Crystal record: YV4Ag3O12 (C2/m)

The starting structure is that of YCo4Cu3O12 (Im-3), with Co replaced by V, and Cu replaced by Ag.

Method
VASP relaxed the atoms and the lattice in PBE+U, with PBE PAW potentials (O, V_pv, Y_sv, Ag), a 520 eV cutoff, Gaussian smearing of 0.05 eV, U = 3.25 eV on V d and 4×4×4 k-points along the computed cell's own vectors. r2SCAN was run once at that geometry, with no U, from the same starting spins. The spins are collinear and spin–orbit coupling is left out, so no moment has an orbital part. An atom's moment is the part within a sphere round it, so the atoms' moments needn't add up to the cell's. In a test, such moments on V to Ni lay typically 0.2 to 0.4 μB from measured ordered moments. In a test, a search of spin orders like the one below ended with antiparallel spins for three in four known antiferromagnets, and with parallel ones for seven in eight ferromagnets.

Computing times, on virtual CPUs of a shared Intel Xeon server
Method | k-points | Work | Runs | Total CPU time
PBE+U (VASP) | 4×4×4 | 1 cell of 20 atoms, relaxed | 16 | 18 h
r2SCAN (VASP) | 4×4×4 | 1 cell of 20 atoms, fixed geometry | 1 | 47 min
A total includes any relaxation, mostly from another method's geometry, and further runs for band edges, spin states, other properties or references, whose cells and meshes can differ.

In a metal, r2SCAN tends to overstate moments. The PBE+U formation energy is against the pure elements, each relaxed by the same method but with no U on V. It includes the fitted corrections of Wang et al. (2021) that the Materials Project uses: −0.687 eV for each O and −1.700 eV for each V. In a test on known compounds, such values lay typically 0.05 eV per atom from measured enthalpies, and over 0.18 in one case of ten. It doesn't show whether the crystal is stable against other compounds.

Structure
The crystal is monoclinic (C2/m). Its 20-atom cell in fractional coordinates:
a, b, c = 6.605, 6.598, 6.598 Å; α, β, γ = 108.07°, 110.73°, 109.57°
O 0.277 0.0787 0.8181
O 0.723 0.9213 0.1819
O 0.723 0.5411 0.8018
O 0.4736 0.184 0.2896
O 0.1926 0.2732 0.4827
O 0.8074 0.2901 0.0806
O 0.8992 0.1867 0.7125
O 0.8074 0.7268 0.5173
O 0.277 0.4589 0.1982
O 0.5264 0.816 0.7104
O 0.1926 0.7099 0.9194
O 0.1008 0.8133 0.2875
V 0 0 0.5
V 0 0.5 0
V 0.5 0 0
V 0.5 0.5 0.5
Y 0 0 0
Ag 0 0.5 0.5
Ag 0.5 0 0.5
Ag 0.5 0.5 0

Spin moments in μB, in the same order of atoms:
PBE+U: −0.04 −0.04 −0.04 0.04 0.00 0.00 0.05 0.00 −0.04 0.04 0.00 0.05 −0.96 −0.96 1.01 1.01 0.00 −0.12 0.15 −0.04
r2SCAN: −0.04 −0.04 −0.04 −0.01 0.02 0.02 0.04 0.02 −0.04 −0.01 0.02 0.04 −0.77 −0.77 0.79 0.79 0.00 −0.01 0.05 −0.04

Results
Property | Method and value
Net spin moment of the 20-atom cell | PBE+U gives 0.12 μB, r2SCAN gives 0.03 μB
Formation energy | PBE+U gives −2.057 eV/atom
Volume | PBE+U gives 11.07 Å³ per atom

In PBE+U the state given has antiparallel spins that don't cancel, and no gap or one of under 0.1 eV. Its spins started with sizes of 3 μB on V. The crystal was first relaxed from a start with parallel spins, and two other patterns of signs were then tried at that geometry. The lower lay 15 meV per atom of V below the first state, so it was relaxed in its turn and is the one given. The first had parallel spins, with a net moment of 2.00 μB for this cell. An order that wasn't tried may lie lower. The relaxation kept the symmetry of the atoms and their starting spins. Any distortions of under 0.02 Å were then averaged out. The crystal started in the space group Im-3 and ended in C2/m. That change may belong to this one state at 0 K, and need not be seen in a sample.